Relaxed structures: Bi4O4SeTe

In Bi4O4SeTe, every Bi atom was replaced by As, In or Sb. Each began in the structure of Bi4O4SeTe, and the atoms and the lattice relaxed within its symmetry.

In4O4SeTe (C2/m), held on the lattice of Bi4O4SeTe, relaxed in PBE (VASP):
{"group": "C2/m", "cell": {"a": 13.235, "b": 3.976, "c": 7.953, "beta": 107.09}, "sites": [["In", "4i", 0.1653, 0.5, 0.3387], ["In", "4i", 0.1701, 0.5, 0.8326], ["O", "4i", 0.2484, 0, 0.3752], ["O", "4i", 0.2487, 0.5, 0.126], ["Se", "2c", 0, 0, 0.5], ["Te", "2a", 0, 0, 0]]}
